Relaxed structures from a DFT study of Si (Fd-3m) with Ge on 3.12% of the Si sites (1.5×10²¹ cm⁻³); periodic array of neutral dopants, at the undoped r2SCAN lattice

They can include metastable forms, forms that only their symmetry keeps from distorting, and reference structures, such as a clean host or a free molecule. Many lattices were held, and may come from another functional.

A doped cell (GeSi31), relaxed in r2SCAN on the undoped crystal's lattice:
{"group": "I-43m", "cell": {"a": 10.889}, "sites": [["Ge", "2a", 0, 0, 0], ["Si", "6b", 0, 0, 0.5], ["Si", "8c", 0.1269, 0.1269, 0.8731], ["Si", "24g", 0, 0.2505, 0.7495], ["Si", "24g", 0.1247, 0.1247, 0.375]]}
